Ge2BiO3 (C2/m)

Ge2BiO3 was built from C2BiO3 (C2/m) by replacing C by Ge.

Method
Structure relaxed by r2SCAN+rVV10 in the program VASP. Relaxed separately: rev-vdW-DF2 (VASP).

Computing times, on virtual CPUs of a shared Intel Xeon server
Method | k-points | One run
r2SCAN+rVV10 (VASP) | 5×5×7 | 4.5 min on 8 CPUs
rev-vdW-DF2 (VASP) | 5×5×7 | 3 min on 6 CPUs
TPSS (VASP) | 5×5×7 | 5.4 min on 6 CPUs
MVS (VASP) | 5×5×7 | 2.8 min on 6 CPUs
HSE06 (VASP) | 3×3×4 | 20 min on 16 CPUs
One run is the wall time to compute the 12-atom cell from scratch, at fixed geometry with those k-points, plus any analysis of its bands, orbitals and charges, which differs between methods.

An atom moved by 2.3 Å as the cell relaxed, so its bonds may not be those that it was built with. The cell's proportions changed by 56% as it relaxed. The density of states is a broadened average over interpolated bands, and can be 20% or more from the value at the Fermi level itself.

Structure
The crystal is monoclinic, C2/m (No. 12), with a = 10.256 Å, b = 8.167 Å, c = 5.492 Å, β = 118.8°. Its sites are Ge 8j (0.4061, 0.291, 0.136); O 4i (0.1531, 0, 0.003), 8j (0.2487, 0.276, 0.230); Bi 4i (0.2546, 0, 0.490).

Properties
Formation energy (eV/atom): r2SCAN+rVV10 gives −1.114, rev-vdW-DF2 gives −1.145
Volume per atom (Å³): r2SCAN+rVV10 gives 16.80, rev-vdW-DF2 gives 17.28
Density of states within 0.4 eV of E_F (states/eV per atom): r2SCAN+rVV10 gives 0.19, rev-vdW-DF2 gives 0.22

It has no band gap in r2SCAN+rVV10.